Relaxed structures: C2H6Cl5SeTa

Biaxial strain was applied to C2H6Cl5SeTa in the (001) plane. Positive strain is tensile. Indices refer to the conventional cell of the ordered crystal (Cmc21). The atoms and the rest of the lattice relaxed, so that the only stress is the imposed one.

C2H6Cl5SeTa (Cmc21), relaxed in HSE06+D3 (VASP):
{"group": "Cmc2_1", "cell": {"a": 8.177, "b": 12.118, "c": 10.938}, "sites": [["C", "8b", 0.1766, 0.4437, 0.9932], ["Cl", "4a", 0, 0.0247, 0.7487], ["Cl", "4a", 0, 0.1725, 0.0143], ["Cl", "4a", 0, 0.279, 0.6085], ["Cl", "8b", 0.2185, 0.271, 0.3092], ["H", "8b", 0.163, 0.3808, 0.0633], ["H", "8b", 0.1698, 0.4736, 0.5317], ["H", "8b", 0.2093, 0.0671, 0.4438], ["Se", "4a", 0, 0.4303, 0.8762], ["Ta", "4a", 0, 0.2064, 0.8058]]}

C2H6Cl5SeTa (Cmc21), relaxed in rVV10 (our DFT code):
{"group": "Cmc2_1", "cell": {"a": 8.031, "b": 11.841, "c": 10.715}, "sites": [["C", "8b", 0.1824, 0.4487, 0.9963], ["Cl", "4a", 0, 0.0158, 0.7486], ["Cl", "4a", 0, 0.1751, 0.0183], ["Cl", "4a", 0, 0.2772, 0.5954], ["Cl", "8b", 0.2094, 0.2704, 0.304], ["H", "8b", 0.163, 0.3828, 0.0664], ["H", "8b", 0.1778, 0.4667, 0.5371], ["H", "8b", 0.2009, 0.0644, 0.4459], ["Se", "4a", 0, 0.4397, 0.8726], ["Ta", "4a", 0, 0.2063, 0.8017]]}

C2H6Cl5SeTa (Cmc21), -2% biaxial strain in the (001) plane, relaxed in HSE06+D3 (VASP):
{"group": "Cmc2_1", "cell": {"a": 8.005, "b": 11.858, "c": 11.174}, "sites": [["C", "8b", 0.1798, 0.4406, 0.0057], ["Cl", "4a", 0, 0.0196, 0.2534], ["Cl", "4a", 0, 0.1671, 0.9923], ["Cl", "4a", 0, 0.2809, 0.3883], ["Cl", "8b", 0.2129, 0.2719, 0.6924], ["H", "8b", 0.1657, 0.3734, 0.9402], ["H", "8b", 0.1722, 0.4766, 0.464], ["H", "8b", 0.2034, 0.0682, 0.5542], ["Se", "4a", 0, 0.4312, 0.1211], ["Ta", "4a", 0, 0.2047, 0.196]]}

C2H6Cl5SeTa (Cmc21), -2% biaxial strain in the (001) plane, relaxed in rVV10 (our DFT code):
{"group": "Cmc2_1", "cell": {"a": 7.87, "b": 11.605, "c": 10.904}, "sites": [["C", "8b", 0.1854, 0.4474, 0.003], ["Cl", "4a", 0, 0.0109, 0.2518], ["Cl", "4a", 0, 0.1715, 0.9866], ["Cl", "4a", 0, 0.2774, 0.4023], ["Cl", "8b", 0.2044, 0.2704, 0.6971], ["H", "8b", 0.1642, 0.3788, 0.9359], ["H", "8b", 0.1809, 0.4671, 0.4611], ["H", "8b", 0.1953, 0.0656, 0.5522], ["Se", "4a", 0, 0.4412, 0.1253], ["Ta", "4a", 0, 0.2051, 0.1994]]}

C2H6Cl5SeTa (Cmc21), -2% biaxial strain in the (001) plane, relaxed in r2SCAN+D3(BJ) (our DFT code):
{"group": "Cmc2_1", "cell": {"a": 7.883, "b": 11.642, "c": 10.965}, "sites": [["C", "8b", 0.1823, 0.4453, 0.9952], ["Cl", "4a", 0, 0.0149, 0.749], ["Cl", "4a", 0, 0.1705, 0.0118], ["Cl", "4a", 0, 0.277, 0.6033], ["Cl", "8b", 0.208, 0.2699, 0.3058], ["H", "8b", 0.1637, 0.3774, 0.0619], ["H", "8b", 0.1758, 0.47, 0.5367], ["H", "8b", 0.1988, 0.0658, 0.447], ["Se", "4a", 0, 0.4369, 0.8759], ["Ta", "4a", 0, 0.2057, 0.8028]]}

C2H6Cl5SeTa (Cmc21), -1% biaxial strain in the (001) plane, relaxed in HSE06+D3 (VASP):
{"group": "Cmc2_1", "cell": {"a": 8.087, "b": 11.979, "c": 11.057}, "sites": [["C", "8b", 0.1781, 0.4416, 0.006], ["Cl", "4a", 0, 0.0219, 0.253], ["Cl", "4a", 0, 0.169, 0.9895], ["Cl", "4a", 0, 0.2799, 0.39], ["Cl", "8b", 0.2157, 0.2717, 0.6919], ["H", "8b", 0.1642, 0.3762, 0.9385], ["H", "8b", 0.171, 0.4758, 0.4656], ["H", "8b", 0.2063, 0.0682, 0.5549], ["Se", "4a", 0, 0.4305, 0.1223], ["Ta", "4a", 0, 0.2052, 0.1954]]}

C2H6Cl5SeTa (Cmc21), -1% biaxial strain in the (001) plane, relaxed in rVV10 (our DFT code):
{"group": "Cmc2_1", "cell": {"a": 7.951, "b": 11.723, "c": 10.809}, "sites": [["C", "8b", 0.1839, 0.4481, 0.9966], ["Cl", "4a", 0, 0.0133, 0.7485], ["Cl", "4a", 0, 0.1734, 0.0159], ["Cl", "4a", 0, 0.2773, 0.5966], ["Cl", "8b", 0.2068, 0.2706, 0.3034], ["H", "8b", 0.1633, 0.3811, 0.0655], ["H", "8b", 0.1797, 0.4668, 0.5377], ["H", "8b", 0.1982, 0.0654, 0.4469], ["Se", "4a", 0, 0.4404, 0.8736], ["Ta", "4a", 0, 0.2057, 0.8012]]}

C2H6Cl5SeTa (Cmc21), -1% biaxial strain in the (001) plane, relaxed in r2SCAN+D3(BJ) (our DFT code):
{"group": "Cmc2_1", "cell": {"a": 7.963, "b": 11.761, "c": 10.879}, "sites": [["C", "8b", 0.1808, 0.4456, 0.0049], ["Cl", "4a", 0, 0.0173, 0.251], ["Cl", "4a", 0, 0.172, 0.9862], ["Cl", "4a", 0, 0.2768, 0.3979], ["Cl", "8b", 0.2105, 0.2699, 0.6938], ["H", "8b", 0.1629, 0.3788, 0.9371], ["H", "8b", 0.1741, 0.4703, 0.464], ["H", "8b", 0.2016, 0.0657, 0.5537], ["Se", "4a", 0, 0.436, 0.1249], ["Ta", "4a", 0, 0.2062, 0.1969]]}

C2H6Cl5SeTa (Cmc21), +1% biaxial strain in the (001) plane, relaxed in HSE06+D3 (VASP):
{"group": "Cmc2_1", "cell": {"a": 8.25, "b": 12.221, "c": 10.852}, "sites": [["C", "8b", 0.1751, 0.4429, 0.9936], ["Cl", "4a", 0, 0.0267, 0.7476], ["Cl", "4a", 0, 0.1731, 0.0152], ["Cl", "4a", 0, 0.279, 0.6066], ["Cl", "8b", 0.2209, 0.2709, 0.3088], ["H", "8b", 0.1622, 0.3801, 0.064], ["H", "8b", 0.1681, 0.4753, 0.5328], ["H", "8b", 0.2118, 0.0675, 0.4436], ["Se", "4a", 0, 0.4294, 0.8758], ["Ta", "4a", 0, 0.2068, 0.8052]]}

C2H6Cl5SeTa (Cmc21), +1% biaxial strain in the (001) plane, relaxed in rVV10 (our DFT code):
{"group": "Cmc2_1", "cell": {"a": 8.111, "b": 11.96, "c": 10.624}, "sites": [["C", "8b", 0.1809, 0.4493, 0.004], ["Cl", "4a", 0, 0.0182, 0.2513], ["Cl", "4a", 0, 0.1769, 0.9793], ["Cl", "4a", 0, 0.2771, 0.4057], ["Cl", "8b", 0.2119, 0.2704, 0.6954], ["H", "8b", 0.1618, 0.385, 0.9322], ["H", "8b", 0.1766, 0.4663, 0.4643], ["H", "8b", 0.2038, 0.0645, 0.5548], ["Se", "4a", 0, 0.4388, 0.1285], ["Ta", "4a", 0, 0.2069, 0.1978]]}

C2H6Cl5SeTa (Cmc21), +1% biaxial strain in the (001) plane, relaxed in r2SCAN+D3(BJ) (our DFT code):
{"group": "Cmc2_1", "cell": {"a": 8.124, "b": 11.998, "c": 10.718}, "sites": [["C", "8b", 0.1777, 0.4462, 0.9945], ["Cl", "4a", 0, 0.0221, 0.7493], ["Cl", "4a", 0, 0.1754, 0.018], ["Cl", "4a", 0, 0.2766, 0.6], ["Cl", "8b", 0.2157, 0.2696, 0.3072], ["H", "8b", 0.1614, 0.3819, 0.0648], ["H", "8b", 0.1709, 0.4707, 0.5345], ["H", "8b", 0.2073, 0.0651, 0.4447], ["Se", "4a", 0, 0.4343, 0.8734], ["Ta", "4a", 0, 0.2075, 0.804]]}

C2H6Cl5SeTa (Cmc21), +2% biaxial strain in the (001) plane, relaxed in HSE06+D3 (VASP):
{"group": "Cmc2_1", "cell": {"a": 8.332, "b": 12.342, "c": 10.772}, "sites": [["C", "8b", 0.1736, 0.4435, 0.9934], ["Cl", "4a", 0, 0.0292, 0.7484], ["Cl", "4a", 0, 0.1751, 0.0173], ["Cl", "4a", 0, 0.2784, 0.6051], ["Cl", "8b", 0.2236, 0.2697, 0.3092], ["H", "8b", 0.1612, 0.3819, 0.0649], ["H", "8b", 0.1667, 0.4752, 0.5319], ["H", "8b", 0.2146, 0.0671, 0.4429], ["Se", "4a", 0, 0.429, 0.8749], ["Ta", "4a", 0, 0.2078, 0.8056]]}

C2H6Cl5SeTa (Cmc21), +2% biaxial strain in the (001) plane, relaxed in rVV10 (our DFT code):
{"group": "Cmc2_1", "cell": {"a": 8.192, "b": 12.078, "c": 10.542}, "sites": [["C", "8b", 0.1795, 0.4493, 0.0043], ["Cl", "4a", 0, 0.0204, 0.2514], ["Cl", "4a", 0, 0.1783, 0.977], ["Cl", "4a", 0, 0.2774, 0.4066], ["Cl", "8b", 0.2145, 0.2709, 0.6949], ["H", "8b", 0.161, 0.3864, 0.931], ["H", "8b", 0.1753, 0.4667, 0.4654], ["H", "8b", 0.2065, 0.0648, 0.5556], ["Se", "4a", 0, 0.4376, 0.1294], ["Ta", "4a", 0, 0.2072, 0.1973]]}

C2H6Cl5SeTa (Cmc21), +2% biaxial strain in the (001) plane, relaxed in r2SCAN+D3(BJ) (our DFT code):
{"group": "Cmc2_1", "cell": {"a": 8.205, "b": 12.117, "c": 10.641}, "sites": [["C", "8b", 0.1762, 0.4463, 0.0056], ["Cl", "4a", 0, 0.0246, 0.2507], ["Cl", "4a", 0, 0.177, 0.9802], ["Cl", "4a", 0, 0.2767, 0.4011], ["Cl", "8b", 0.2183, 0.2692, 0.6926], ["H", "8b", 0.1604, 0.3832, 0.9341], ["H", "8b", 0.1697, 0.471, 0.4662], ["H", "8b", 0.2101, 0.0653, 0.556], ["Se", "4a", 0, 0.4335, 0.1273], ["Ta", "4a", 0, 0.2082, 0.1958]]}

C2H6Cl5SeTa (Cmc21), +2% biaxial strain in the (001) plane, other dimensions held, relaxed in HSE06+D3 (VASP):
{"group": "Cmc2_1", "cell": {"a": 8.332, "b": 12.342, "c": 10.953}, "sites": [["C", "8b", 0.1737, 0.4418, 0.993], ["Cl", "4a", 0, 0.0289, 0.7489], ["Cl", "4a", 0, 0.1734, 0.0142], ["Cl", "4a", 0, 0.2794, 0.6095], ["Cl", "8b", 0.2236, 0.2702, 0.3098], ["H", "8b", 0.162, 0.3794, 0.0626], ["H", "8b", 0.1662, 0.4773, 0.5321], ["H", "8b", 0.2146, 0.0678, 0.443], ["Se", "4a", 0, 0.428, 0.8764], ["Ta", "4a", 0, 0.2073, 0.8062]]}

C2H6Cl5SeTa (Cmc21), +2% biaxial strain in the (001) plane, other dimensions held, relaxed in rVV10 (our DFT code):
{"group": "Cmc2_1", "cell": {"a": 8.192, "b": 12.078, "c": 10.716}, "sites": [["C", "8b", 0.1794, 0.4475, 0.005], ["Cl", "4a", 0, 0.0194, 0.2508], ["Cl", "4a", 0, 0.1762, 0.9795], ["Cl", "4a", 0, 0.2773, 0.4019], ["Cl", "8b", 0.2143, 0.2725, 0.6936], ["H", "8b", 0.1614, 0.3841, 0.9334], ["H", "8b", 0.1747, 0.4688, 0.4661], ["H", "8b", 0.2065, 0.0659, 0.5556], ["Se", "4a", 0, 0.4361, 0.1281], ["Ta", "4a", 0, 0.2059, 0.1963]]}

C2H6Cl5SeTa (Cmc21), +2% biaxial strain in the (001) plane, other dimensions held, relaxed in r2SCAN+D3(BJ) (our DFT code):
{"group": "Cmc2_1", "cell": {"a": 8.205, "b": 12.117, "c": 10.8}, "sites": [["C", "8b", 0.1763, 0.445, 0.0063], ["Cl", "4a", 0, 0.0241, 0.25], ["Cl", "4a", 0, 0.1754, 0.9825], ["Cl", "4a", 0, 0.2771, 0.3968], ["Cl", "8b", 0.2182, 0.2702, 0.6915], ["H", "8b", 0.161, 0.3813, 0.9363], ["H", "8b", 0.1692, 0.4726, 0.4668], ["H", "8b", 0.21, 0.066, 0.5561], ["Se", "4a", 0, 0.4325, 0.1262], ["Ta", "4a", 0, 0.2074, 0.1949]]}
